Relaxed structures: Rb3BAs2

Hydrostatic pressure was applied to Rb3BAs2. The atoms and the lattice relaxed at each pressure.

Rb3BAs2 (C2/c), relaxed in LDA (VASP):
{"group": "C2/c", "cell": {"a": 9.507, "b": 9.144, "c": 9.398, "beta": 111.31}, "sites": [["As", "8f", 0.1291, 0.2198, 0.6405], ["B", "4e", 0, 0.2161, 0.75], ["Rb", "4e", 0, 0.1484, 0.25], ["Rb", "8f", 0.2046, 0.4463, 0.9844]]}

Rb3BAs2 (C2/c), relaxed in r2SCAN+rVV10 (our DFT code):
{"group": "C2/c", "cell": {"a": 9.692, "b": 9.361, "c": 9.617, "beta": 111.26}, "sites": [["As", "8f", 0.126, 0.2201, 0.6421], ["B", "4e", 0, 0.2167, 0.75], ["Rb", "4e", 0, 0.15, 0.25], ["Rb", "8f", 0.2056, 0.4471, 0.9831]]}

Rb3BAs2 (C2/c), relaxed in MS0 (VASP):
{"group": "C2/c", "cell": {"a": 9.916, "b": 9.567, "c": 9.648, "beta": 110.47}, "sites": [["As", "8f", 0.127, 0.2218, 0.6445], ["B", "4e", 0, 0.2177, 0.75], ["Rb", "4e", 0, 0.1493, 0.25], ["Rb", "8f", 0.204, 0.4473, 0.9819]]}

Rb3BAs2 (C2/c), relaxed in PBEsol0 (our DFT code):
{"group": "C2/c", "cell": {"a": 9.688, "b": 9.359, "c": 9.52, "beta": 110.86}, "sites": [["As", "8f", 0.1273, 0.2202, 0.6426], ["B", "4e", 0, 0.2166, 0.75], ["Rb", "4e", 0, 0.1491, 0.25], ["Rb", "8f", 0.2047, 0.4465, 0.9822]]}

Rb3BAs2 (C2/c), at 1.5 GPa, relaxed in HSE06 (our DFT code):
{"group": "C2/c", "cell": {"a": 9.589, "b": 9.241, "c": 9.458, "beta": 111.01}, "sites": [["As", "8f", 0.1287, 0.2194, 0.6423], ["B", "4e", 0, 0.2155, 0.75], ["Rb", "4e", 0, 0.1508, 0.25], ["Rb", "8f", 0.2025, 0.447, 0.9832]]}

Rb3BAs2 (C2/c), at 1.5 GPa, relaxed in PBEsol (our DFT code):
{"group": "C2/c", "cell": {"a": 9.444, "b": 9.082, "c": 9.345, "beta": 111.28}, "sites": [["As", "8f", 0.1306, 0.2183, 0.6408], ["B", "4e", 0, 0.2142, 0.75], ["Rb", "4e", 0, 0.1501, 0.25], ["Rb", "8f", 0.2017, 0.4463, 0.9842]]}

Rb3BAs2 (C2/c), at 1.5 GPa, relaxed in r2SCAN (our DFT code):
{"group": "C2/c", "cell": {"a": 9.546, "b": 9.196, "c": 9.502, "beta": 111.49}, "sites": [["As", "8f", 0.1275, 0.2191, 0.6417], ["B", "4e", 0, 0.2155, 0.75], ["Rb", "4e", 0, 0.1511, 0.25], ["Rb", "8f", 0.2038, 0.4474, 0.9839]]}

Rb3BAs2 (C2/c), at 1.5 GPa, relaxed in LDA (VASP):
{"group": "C2/c", "cell": {"a": 9.3, "b": 8.915, "c": 9.261, "beta": 111.61}, "sites": [["As", "8f", 0.1308, 0.2182, 0.6393], ["B", "4e", 0, 0.2148, 0.75], ["Rb", "4e", 0, 0.1499, 0.25], ["Rb", "8f", 0.2026, 0.4463, 0.9864]]}

Rb3BAs2 (C2/c), at 1.5 GPa, relaxed in r2SCAN+rVV10 (our DFT code):
{"group": "C2/c", "cell": {"a": 9.473, "b": 9.103, "c": 9.458, "beta": 111.59}, "sites": [["As", "8f", 0.1279, 0.2186, 0.641], ["B", "4e", 0, 0.2153, 0.75], ["Rb", "4e", 0, 0.1518, 0.25], ["Rb", "8f", 0.2036, 0.4475, 0.985]]}

Rb3BAs2 (C2/c), at 1.5 GPa, relaxed in MS0 (VASP):
{"group": "C2/c", "cell": {"a": 9.63, "b": 9.291, "c": 9.488, "beta": 110.97}, "sites": [["As", "8f", 0.1289, 0.2201, 0.6427], ["B", "4e", 0, 0.2158, 0.75], ["Rb", "4e", 0, 0.1503, 0.25], ["Rb", "8f", 0.2023, 0.4473, 0.9836]]}

Rb3BAs2 (C2/c), at 1.5 GPa, relaxed in PBEsol0 (our DFT code):
{"group": "C2/c", "cell": {"a": 9.444, "b": 9.094, "c": 9.364, "beta": 111.17}, "sites": [["As", "8f", 0.1291, 0.2191, 0.6409], ["B", "4e", 0, 0.2156, 0.75], ["Rb", "4e", 0, 0.1504, 0.25], ["Rb", "8f", 0.2032, 0.4467, 0.9846]]}

Rb3BAs2 (C2/c), at 3 GPa, relaxed in HSE06 (our DFT code):
{"group": "C2/c", "cell": {"a": 9.397, "b": 9.03, "c": 9.327, "beta": 111.35}, "sites": [["As", "8f", 0.1302, 0.2178, 0.6413], ["B", "4e", 0, 0.2139, 0.75], ["Rb", "4e", 0, 0.1519, 0.25], ["Rb", "8f", 0.2006, 0.4471, 0.9845]]}

Rb3BAs2 (C2/c), at 3 GPa, relaxed in PBEsol (our DFT code):
{"group": "C2/c", "cell": {"a": 9.267, "b": 8.88, "c": 9.223, "beta": 111.61}, "sites": [["As", "8f", 0.1321, 0.2165, 0.6399], ["B", "4e", 0, 0.2127, 0.75], ["Rb", "4e", 0, 0.1513, 0.25], ["Rb", "8f", 0.1996, 0.4464, 0.9856]]}

Rb3BAs2 (C2/c), at 3 GPa, relaxed in r2SCAN (our DFT code):
{"group": "C2/c", "cell": {"a": 9.376, "b": 8.99, "c": 9.371, "beta": 111.81}, "sites": [["As", "8f", 0.1291, 0.2174, 0.6411], ["B", "4e", 0, 0.2139, 0.75], ["Rb", "4e", 0, 0.1524, 0.25], ["Rb", "8f", 0.2016, 0.4478, 0.9852]]}

Rb3BAs2 (C2/c), at 3 GPa, relaxed in LDA (VASP):
{"group": "C2/c", "cell": {"a": 9.15, "b": 8.735, "c": 9.158, "beta": 111.97}, "sites": [["As", "8f", 0.132, 0.2162, 0.6387], ["B", "4e", 0, 0.213, 0.75], ["Rb", "4e", 0, 0.1512, 0.25], ["Rb", "8f", 0.2002, 0.4465, 0.9874]]}

Rb3BAs2 (C2/c), at 3 GPa, relaxed in r2SCAN+rVV10 (our DFT code):
{"group": "C2/c", "cell": {"a": 9.313, "b": 8.91, "c": 9.337, "beta": 111.95}, "sites": [["As", "8f", 0.1294, 0.2167, 0.6405], ["B", "4e", 0, 0.2134, 0.75], ["Rb", "4e", 0, 0.1532, 0.25], ["Rb", "8f", 0.2011, 0.4478, 0.9859]]}

Rb3BAs2 (C2/c), at 3 GPa, relaxed in MS0 (VASP):
{"group": "C2/c", "cell": {"a": 9.44, "b": 9.081, "c": 9.361, "beta": 111.34}, "sites": [["As", "8f", 0.1304, 0.2183, 0.6417], ["B", "4e", 0, 0.2141, 0.75], ["Rb", "4e", 0, 0.1512, 0.25], ["Rb", "8f", 0.2003, 0.4472, 0.9848]]}

Rb3BAs2 (C2/c), at 3 GPa, relaxed in PBEsol0 (our DFT code):
{"group": "C2/c", "cell": {"a": 9.271, "b": 8.901, "c": 9.241, "beta": 111.52}, "sites": [["As", "8f", 0.1306, 0.2173, 0.6401], ["B", "4e", 0, 0.2139, 0.75], ["Rb", "4e", 0, 0.1513, 0.25], ["Rb", "8f", 0.201, 0.4468, 0.9857]]}

Rb3BAs2 (C2/c), at 4.5 GPa, relaxed in HSE06 (our DFT code):
{"group": "C2/c", "cell": {"a": 9.252, "b": 8.861, "c": 9.222, "beta": 111.68}, "sites": [["As", "8f", 0.1315, 0.2159, 0.6408], ["B", "4e", 0, 0.2121, 0.75], ["Rb", "4e", 0, 0.153, 0.25], ["Rb", "8f", 0.1984, 0.4472, 0.9853]]}

Rb3BAs2 (C2/c), at 4.5 GPa, relaxed in PBEsol (our DFT code):
{"group": "C2/c", "cell": {"a": 9.131, "b": 8.714, "c": 9.128, "beta": 111.93}, "sites": [["As", "8f", 0.1332, 0.2145, 0.6393], ["B", "4e", 0, 0.211, 0.75], ["Rb", "4e", 0, 0.1526, 0.25], ["Rb", "8f", 0.1974, 0.4465, 0.9866]]}

Rb3BAs2 (C2/c), at 4.5 GPa, relaxed in r2SCAN (our DFT code):
{"group": "C2/c", "cell": {"a": 9.242, "b": 8.824, "c": 9.27, "beta": 112.15}, "sites": [["As", "8f", 0.1304, 0.2154, 0.6407], ["B", "4e", 0, 0.2121, 0.75], ["Rb", "4e", 0, 0.1539, 0.25], ["Rb", "8f", 0.1992, 0.4481, 0.9859]]}

Rb3BAs2 (C2/c), at 4.5 GPa, relaxed in LDA (VASP):
{"group": "C2/c", "cell": {"a": 9.03, "b": 8.591, "c": 9.076, "beta": 112.41}, "sites": [["As", "8f", 0.1331, 0.2136, 0.6385], ["B", "4e", 0, 0.2107, 0.75], ["Rb", "4e", 0, 0.1526, 0.25], ["Rb", "8f", 0.1972, 0.447, 0.9876]]}

Rb3BAs2 (C2/c), at 4.5 GPa, relaxed in r2SCAN+rVV10 (our DFT code):
{"group": "C2/c", "cell": {"a": 9.186, "b": 8.754, "c": 9.24, "beta": 112.36}, "sites": [["As", "8f", 0.1308, 0.2142, 0.6404], ["B", "4e", 0, 0.2112, 0.75], ["Rb", "4e", 0, 0.1547, 0.25], ["Rb", "8f", 0.1982, 0.4482, 0.9863]]}

Rb3BAs2 (C2/c), at 4.5 GPa, relaxed in MS0 (VASP):
{"group": "C2/c", "cell": {"a": 9.294, "b": 8.912, "c": 9.26, "beta": 111.68}, "sites": [["As", "8f", 0.1317, 0.2164, 0.6412], ["B", "4e", 0, 0.2123, 0.75], ["Rb", "4e", 0, 0.1522, 0.25], ["Rb", "8f", 0.1982, 0.4472, 0.9855]]}

Rb3BAs2 (C2/c), at 4.5 GPa, relaxed in PBEsol0 (our DFT code):
{"group": "C2/c", "cell": {"a": 9.134, "b": 8.746, "c": 9.148, "beta": 111.91}, "sites": [["As", "8f", 0.1318, 0.2153, 0.6397], ["B", "4e", 0, 0.212, 0.75], ["Rb", "4e", 0, 0.1525, 0.25], ["Rb", "8f", 0.1985, 0.4471, 0.9861]]}
